Relaxed structures: V

In pure V, one V atom in 32 was replaced by Mg or Sb. All runs used one cell of 32 atoms, in which the atoms and the lattice relaxed.

V (Im-3m), relaxed in r2SCAN+SOC:
{"group": "Im-3m", "cell": {"a": 2.983}, "sites": [["V", "2a", 0, 0, 0]]}

Mg substituting for V in V (Im-3m), 1 in 32, relaxed in r2SCAN:
{"group": "Fm-3m", "cell": {"a": 11.982}, "sites": [["Mg", "4a", 0, 0, 0], ["V", "4b", 0, 0, 0.5], ["V", "8c", 0.25, 0.25, 0.25], ["V", "24d", 0, 0.25, 0.25], ["V", "24e", 0, 0, 0.2519], ["V", "32f", 0.124, 0.124, 0.376], ["V", "32f", 0.1306, 0.1306, 0.1306]]}

Mg substituting for V in V (Im-3m), 1 in 32, relaxed in PBEsol:
{"group": "Fm-3m", "cell": {"a": 11.886}, "sites": [["Mg", "4a", 0, 0, 0], ["V", "4b", 0, 0, 0.5], ["V", "8c", 0.25, 0.25, 0.25], ["V", "24d", 0, 0.25, 0.25], ["V", "24e", 0, 0, 0.2514], ["V", "32f", 0.1239, 0.1239, 0.3761], ["V", "32f", 0.1306, 0.1306, 0.1306]]}

Mg substituting for V in V (Im-3m), 1 in 32, relaxed in r2SCAN+SOC:
{"group": "Fm-3m", "cell": {"a": 11.981}, "sites": [["Mg", "4a", 0, 0, 0], ["V", "4b", 0, 0, 0.5], ["V", "8c", 0.25, 0.25, 0.25], ["V", "24d", 0, 0.25, 0.25], ["V", "24e", 0, 0, 0.2518], ["V", "32f", 0.124, 0.124, 0.376], ["V", "32f", 0.1307, 0.1307, 0.1307]]}

Sb substituting for V in V (Im-3m), 1 in 32, relaxed in r2SCAN:
{"group": "Fm-3m", "cell": {"a": 11.996}, "sites": [["Sb", "4a", 0, 0, 0], ["V", "4b", 0, 0, 0.5], ["V", "8c", 0.25, 0.25, 0.25], ["V", "24d", 0, 0.25, 0.25], ["V", "24e", 0, 0, 0.2516], ["V", "32f", 0.1238, 0.1238, 0.3762], ["V", "32f", 0.1311, 0.1311, 0.1311]]}

Sb substituting for V in V (Im-3m), 1 in 32, relaxed in PBEsol:
{"group": "Fm-3m", "cell": {"a": 11.9}, "sites": [["Sb", "4a", 0, 0, 0], ["V", "4b", 0, 0, 0.5], ["V", "8c", 0.25, 0.25, 0.25], ["V", "24d", 0, 0.25, 0.25], ["V", "24e", 0, 0, 0.2516], ["V", "32f", 0.1239, 0.1239, 0.3761], ["V", "32f", 0.1308, 0.1308, 0.1308]]}

Sb substituting for V in V (Im-3m), 1 in 32, relaxed in r2SCAN+SOC:
{"group": "Fm-3m", "cell": {"a": 11.995}, "sites": [["Sb", "4a", 0, 0, 0], ["V", "4b", 0, 0, 0.5], ["V", "8c", 0.25, 0.25, 0.25], ["V", "24d", 0, 0.25, 0.25], ["V", "24e", 0, 0, 0.2516], ["V", "32f", 0.1238, 0.1238, 0.3762], ["V", "32f", 0.1311, 0.1311, 0.1311]]}
